Orthorhombic RbMg3CdP3 from first principles

RbMg3CdP3 was modelled from CsMg3CdAs3 (Pmm2) by replacing As by P, then replacing Cs by Rb.

How was it computed?
We optimised the atoms and lattice with plane-wave PBEsol in VASP, keeping the symmetry. We then ran the hybrid HSE06 (VASP) on the result. For comparison we relaxed it with the machine-learned potential PET-OMat-S and r2SCAN (VASP).

Computing times, on virtual CPUs of a shared Intel Xeon server
Method | k-points | One run
PBEsol (VASP) | 6×6×2 | 73 s on 1 CPU
r2SCAN (VASP) | 6×6×2 | 2.6 min on 1 CPU
mBEEF (VASP) | 6×6×2 | 3.2 min on 1 CPU
HSE06 (VASP) | 5×5×2 | 88 s on 16 CPUs
PET-OMat-S | n/a | under 1 s on 1 CPU
One run is the wall time to compute the 8-atom cell from scratch, at fixed geometry with those k-points, plus any analysis of its bands, orbitals and charges, which differs between methods. Semilocal runs correct the energies, forces and stresses of HSE06 (VASP) for a coarse k-mesh, and a single run's time leaves them out.

The formation energy's elemental references include orthorhombic P. The HSE06 k-mesh is coarse, which can put its gap about 0.05 eV off.

Where are the atoms?
The crystal is orthorhombic (Pmm2). Its primitive cell in JSON:
{"lattice_angstrom": [[4.3176, 0.0, 0.0], [0.0, 4.3514, 0.0], [0.0, 0.0, 10.2017]], "species": ["Mg", "Mg", "Mg", "P", "P", "P", "Cd", "Rb"], "fractional": [[0.0, 0.5, 0.3374], [0.5, 0.0, 0.3355], [0.5, 0.0, 0.6585], [0.0, 0.0, 0.4921], [0.5, 0.5, 0.2104], [0.5, 0.5, 0.7927], [0.0, 0.5, 0.658], [0.0, 0.0, 0.9992]]}

What does the calculation predict?
Property | PBEsol | HSE06 | PET-OMat-S | r2SCAN
Band gap (eV) | 1.13 | 1.83 | n/a | 1.58
Formation energy (eV/atom) | −0.528 | n/a | −0.547 | −0.668
Volume per atom (Å³) | 23.96 | n/a | 24.91 | 24.53
Mean static permittivity | 15.9 | n/a | n/a | n/a
Bulk modulus (GPa) | 31 | n/a | 29 | 33
Harmonic-mean electron mass (m_e) | 0.373 | 0.367 | n/a | 0.388

In PBEsol the gap is indirect; the valence edge is mainly P p.

What is known of its stability?
At 0 K, PBEsol finds no imaginary vibration at the zone centre.